Crystal record: Li3MnO3 (P42/mnm)

The starting structure is Materials Project mp-756408.

VASP relaxed the atoms and the lattice in PBE+U, with PBE PAW potentials (Li_sv, O, Mn_pv), a 520 eV cutoff, Gaussian smearing of 0.05 eV, U = 3.9 eV on Mn d and 3×3×6 k-points along the computed cell's own vectors. r2SCAN was run once at that geometry, with no U, from the same starting spins. The spins are collinear and spin–orbit coupling is left out, so no moment has an orbital part. An atom's moment is the part within a sphere round it, so the atoms' moments needn't add up to the cell's. In a test, such moments on V to Ni lay typically 0.2 to 0.4 μB from measured ordered moments. In a test, a search of spin orders like the one below ended with antiparallel spins for three in four known antiferromagnets, and with parallel ones for seven in eight ferromagnets.

Computing times, on virtual CPUs of a shared server
Method | k-points | Work | Runs | Total CPU time
PBE+U (VASP) | 3×3×6 | 1 cell of 28 atoms, relaxed | 10 | 2.5 h
r2SCAN (VASP) | 3×3×6 | 1 cell of 28 atoms, fixed geometry | 1 | 60 min
A total includes any relaxation, mostly from another method's geometry, and further runs for band edges, spin states, other properties or references, whose cells and meshes can differ.

The PBE+U formation energy is against the pure elements, each relaxed by the same method but with no U on Mn. It includes the fitted corrections of Wang et al. (2021) that the Materials Project uses: −0.687 eV for each O and −1.668 eV for each Mn. In a test on known compounds, such values lay typically 0.05 eV per atom from measured enthalpies, and over 0.18 in one case of ten. It doesn't show whether the crystal is stable against other compounds.

Property | Method and value
Net spin moment of the 28-atom cell | PBE+U gives 0.00 μB, r2SCAN gives 0.00 μB
Formation energy | PBE+U gives −2.127 eV/atom
Volume | PBE+U gives 10.38 Å³ per atom

In PBE+U the state given has antiparallel spins that cancel, and a gap at the computed k-points. Its spins started with sizes of 5 μB on Mn. The crystal was first relaxed from a start with parallel spins, and two other patterns of signs were then tried at that geometry. The lower lay 6 meV per atom of Mn below the first state, so it was relaxed in its turn and is the one given. The first had parallel spins, with a net moment of 16.00 μB for this cell. So small a difference leaves the true order open. The relaxation kept the symmetry of the atoms and their starting spins. Any distortions of under 0.02 Å were then averaged out.

The crystal is tetragonal (P42/mnm). Its 28-atom cell in fractional coordinates:
a, b, c = 9.108, 9.108, 3.505 Å; α, β, γ = 90°, 90°, 90°
Li 0.8248 0.8248 0.5
Li 0.3248 0.6752 0
Li 0.6752 0.3248 0
Li 0.1752 0.1752 0.5
Li 0.6431 0.9063 0
Li 0.4063 0.8569 0.5
Li 0.9063 0.6431 0
Li 0.1431 0.5937 0.5
Li 0.8569 0.4063 0.5
Li 0.0937 0.3569 0
Li 0.5937 0.1431 0.5
Li 0.3569 0.0937 0
O 0.8987 0.8987 0
O 0.3987 0.6013 0.5
O 0.6013 0.3987 0.5
O 0.1013 0.1013 0
O 0.321 0.8878 0
O 0.6122 0.821 0.5
O 0.1122 0.679 0
O 0.821 0.6122 0.5
O 0.179 0.3878 0.5
O 0.8878 0.321 0
O 0.3878 0.179 0.5
O 0.679 0.1122 0
Mn 0.3857 0.3857 0.5
Mn 0.8857 0.1143 0
Mn 0.1143 0.8857 0
Mn 0.6143 0.6143 0.5

Spin moments in μB, in the same order of atoms:
PBE+U: 0.00 0.00 0.00 0.00 0.00 0.00 0.00 0.00 0.00 0.00 0.00 0.00 0.00 0.00 0.00 0.00 0.00 0.00 0.00 0.00 0.00 0.00 0.00 0.00 3.80 3.80 −3.80 −3.80
r2SCAN: 0.00 0.00 0.00 0.00 0.00 0.00 0.00 0.00 0.00 0.00 0.00 0.00 0.00 0.00 0.00 0.00 −0.04 −0.04 −0.04 −0.04 0.04 0.04 0.04 0.04 3.65 3.65 −3.65 −3.65